Relaxed structures: In2S3

The amount of Y in In2S3 was varied, by putting it in place of one In atom in cells of 40 and 10 atoms. In each cell the atoms and the lattice relaxed.

In2S3 (R-3c), relaxed in vdW-DF-cx (VASP):
{"group": "R-3c", "cell": {"a": 6.601, "c": 17.614}, "sites": [["In", "12c", 0, 0, 0.1441], ["S", "18e", 0, 0.2974, 0.25]]}

Y substituting for In in In2S3 (R-3c), 6.25% Y, relaxed in HSE06 (our DFT code):
{"group": "R3", "cell": {"a": 13.213, "c": 17.727}, "sites": [["In", "3a", 0, 0, 0.1428], ["In", "3a", 0, 0, 0.6444], ["In", "3a", 0, 0, 0.8544], ["In", "9b", 0.0004, 0.5007, 0.3558], ["In", "9b", 0.0026, 0.5014, 0.6451], ["In", "9b", 0.1662, 0.3338, 0.1878], ["In", "9b", 0.1673, 0.3354, 0.4795], ["S", "9b", 0.0007, 0.149, 0.7502], ["S", "9b", 0.0165, 0.1828, 0.0834], ["S", "9b", 0.017, 0.3335, 0.5849], ["S", "9b", 0.0173, 0.833, 0.5836], ["S", "9b", 0.0182, 0.6835, 0.0826], ["S", "9b", 0.1543, 0.1517, 0.2467], ["S", "9b", 0.1613, 0.4777, 0.0855], ["S", "9b", 0.1682, 0.6852, 0.5836], ["Y", "3a", 0, 0, 0.3518]]}

Y substituting for In in In2S3 (R-3c), 6.25% Y, relaxed in PBEsol (our DFT code):
{"group": "R3", "cell": {"a": 13.182, "c": 17.655}, "sites": [["In", "3a", 0, 0, 0.143], ["In", "3a", 0, 0, 0.6443], ["In", "3a", 0, 0, 0.8546], ["In", "9b", 0, 0.4995, 0.8544], ["In", "9b", 0.0004, 0.5008, 0.356], ["In", "9b", 0.0022, 0.5011, 0.645], ["In", "9b", 0.1671, 0.3352, 0.4794], ["S", "9b", 0.0003, 0.351, 0.2515], ["S", "9b", 0.0006, 0.1484, 0.7501], ["S", "9b", 0.0173, 0.1835, 0.0835], ["S", "9b", 0.0177, 0.8328, 0.5836], ["S", "9b", 0.019, 0.6841, 0.0827], ["S", "9b", 0.1534, 0.1505, 0.2469], ["S", "9b", 0.1617, 0.4779, 0.085], ["S", "9b", 0.1683, 0.6858, 0.5838], ["Y", "3a", 0, 0, 0.3524]]}

Y substituting for In in In2S3 (R-3c), 6.25% Y, relaxed in r2SCAN (our DFT code):
{"group": "R3", "cell": {"a": 13.24, "c": 17.791}, "sites": [["In", "3a", 0, 0, 0.1437], ["In", "3a", 0, 0, 0.6452], ["In", "3a", 0, 0, 0.8536], ["In", "9b", 0.0004, 0.5007, 0.355], ["In", "9b", 0.0026, 0.5014, 0.6459], ["In", "9b", 0.1662, 0.3335, 0.187], ["In", "9b", 0.1671, 0.3353, 0.4803], ["S", "9b", 0, 0.3496, 0.2516], ["S", "9b", 0.0007, 0.1496, 0.7502], ["S", "9b", 0.0161, 0.1823, 0.0834], ["S", "9b", 0.0167, 0.8329, 0.5836], ["S", "9b", 0.0177, 0.6828, 0.0826], ["S", "9b", 0.1548, 0.152, 0.2468], ["S", "9b", 0.1616, 0.4785, 0.0855], ["S", "9b", 0.1682, 0.6847, 0.5836], ["Y", "3a", 0, 0, 0.3514]]}

Y substituting for In in In2S3 (R-3c), 6.25% Y, relaxed in optPBE-vdW (VASP):
{"group": "R3", "cell": {"a": 13.425, "c": 17.952}, "sites": [["In", "3a", 0, 0, 0.1417], ["In", "3a", 0, 0, 0.6436], ["In", "3a", 0, 0, 0.8554], ["In", "9b", 0.0004, 0.5007, 0.3567], ["In", "9b", 0.002, 0.5011, 0.6443], ["In", "9b", 0.1663, 0.3337, 0.1885], ["In", "9b", 0.1667, 0.3348, 0.4785], ["S", "9b", 0.0001, 0.3505, 0.2515], ["S", "9b", 0.0006, 0.1488, 0.7502], ["S", "9b", 0.0171, 0.1835, 0.0835], ["S", "9b", 0.0174, 0.8328, 0.5838], ["S", "9b", 0.0185, 0.6839, 0.0829], ["S", "9b", 0.1532, 0.1508, 0.2472], ["S", "9b", 0.1632, 0.4795, 0.0853], ["S", "9b", 0.1681, 0.6855, 0.5837], ["Y", "3a", 0, 0, 0.3518]]}

Y substituting for In in In2S3 (R-3c), 25% Y, relaxed in HSE06 (our DFT code):
10
Lattice="-3.335 -5.7764 0 6.67 0 0 -3.335 1.9255 5.9607" pbc="T T T"
In 3.335 -1.925 0.385
S 2.04 -3.841 1.506
S -1.028 -2.089 1.506
S 2.323 0.154 1.506
In 0 0 2.646
In 0 -3.851 3.341
S -2.284 -4.113 4.439
S 0.915 -1.742 4.439
S -1.966 0.078 4.439
Y -3.335 -1.925 5.596

Y substituting for In in In2S3 (R-3c), 25% Y, relaxed in PBEsol (our DFT code):
10
Lattice="-3.3235 -5.7565 0 6.6471 0 0 -3.3235 1.9188 5.9297" pbc="T T T"
In 3.324 -1.919 0.387
S 2.021 -3.834 1.495
S -1.014 -2.089 1.495
S 2.316 0.167 1.495
In 0 0 2.632
In 0 -3.838 3.318
S -2.281 -4.097 4.424
S 0.915 -1.733 4.424
S -1.958 0.074 4.424
Y -3.324 -1.919 5.554

Y substituting for In in In2S3 (R-3c), 25% Y, relaxed in r2SCAN (our DFT code):
10
Lattice="-3.3404 -5.7857 0 6.6808 0 0 -3.3404 1.9286 5.9835" pbc="T T T"
In 3.34 -1.929 0.376
S 2.049 -3.85 1.512
S -1.031 -2.086 1.512
S 2.322 0.15 1.512
In 0 0 2.668
In 0 -3.857 3.337
S -2.285 -4.111 4.459
S 0.923 -1.752 4.459
S -1.978 0.076 4.459
Y -3.34 -1.929 5.624

Y substituting for In in In2S3 (R-3c), 25% Y, relaxed in vdW-DF-cx (VASP):
10
Lattice="-3.3358 -5.7778 0 6.6716 0 0 -3.3358 1.9259 5.9358" pbc="T T T"
In 3.336 -1.926 0.391
S 2.03 -3.848 1.495
S -1.019 -2.096 1.495
S 2.324 0.166 1.495
In 0 0 2.628
In 0 -3.852 3.331
S -2.291 -4.107 4.428
S 0.925 -1.74 4.428
S -1.97 0.069 4.428
Y -3.336 -1.926 5.56

Y substituting for In in In2S3 (R-3c), 25% Y, relaxed in optPBE-vdW (VASP):
10
Lattice="-3.3804 -5.8551 0 6.7609 0 0 -3.3804 1.9517 6.0336" pbc="T T T"
In 3.38 -1.952 0.403
S 2.058 -3.901 1.514
S -1.031 -2.123 1.514
S 2.353 0.169 1.514
In 0 0 2.67
In 0 -3.903 3.406
S -2.331 -4.147 4.494
S 0.954 -1.763 4.494
S -2.004 0.055 4.494
Y -3.38 -1.952 5.667
